Crystal record: AlB7P8 (Fmm2)

AlB7P8 was derived from AlB7N8 (Fmm2; itself made from BN by substitution) by replacing N by P.

Structure relaxed by r2SCAN+D3(BJ) in the program VASP. Also run on that structure: the hybrid HSE06@PBE (GPAW). Relaxed separately: PBE+D3(BJ) (VASP).

Computing times, on virtual CPUs of a shared server
Method | k-points | One run
r2SCAN+D3(BJ) (VASP) | 5×5×5 | not given
r2SCAN+D3(BJ) (GPAW) | 5×5×5 | 43 min on 8 CPUs
PBE+D3(BJ) (VASP) | 5×5×5 | not given
r2SCAN+rVV10 (VASP) | 5×5×5 | not given
HSE06@PBE (GPAW) | 3×3×3 | 4.6 min on 4 CPUs
One run is the wall time to compute the 16-atom cell from scratch, at fixed geometry with those k-points, plus any analysis of its bands, orbitals and charges, which differs between methods.

A machine-learned potential finds that this structure, once disturbed, distorts and gains at least 466 meV per atom. The formation energy's elemental references include orthorhombic P. In r2SCAN+D3(BJ), the conduction edge lies off the points of symmetry and was only roughly located, which at times puts the electron mass 10% or more off.

Orthorhombic, Fmm2 (No. 42), with a = 6.586 Å, b = 14.503 Å, c = 11.407 Å
B 8b (1/4, 1/4, 0.0001), 4a (0, 0, 0.0824), 8c (0, 0.2502, 0.2506), 8d (0.251, 0, 0.3333)
P 8c (0, 0.2531, 0.0836), 4a (0, 0, 0.9163), 8b (1/4, 1/4, 0.3337), 8d (0.224, 0, 0.1749), 4a (0, 0, 0.3992)
Al 4a (0, 0, 0.5830)

Al has 3 P at 2.10 Å; B has 3 P at 1.82 to 1.90 Å.

Method | Band gap (eV) | Formation energy (eV/atom) | Volume per atom (Å³) | Harmonic-mean electron mass (m_e)
r2SCAN+D3(BJ) | 0.78 | 0.052 | 17.03 | 0.305
HSE06@PBE | 1.10 | n/a | n/a | n/a
PBE+D3(BJ) | 0.42 | 0.147 | 16.10 | 0.272

In r2SCAN+D3(BJ) the gap is indirect; the valence edge is mainly P p; the conduction edge is mainly B p.

At 0 K, the machine-learned potential MACE-MPA-0+D3(BJ) finds it unstable, with imaginary vibration at the zone centre (down to 250i cm⁻¹). In r2SCAN+D3(BJ) it is unstable against its elements.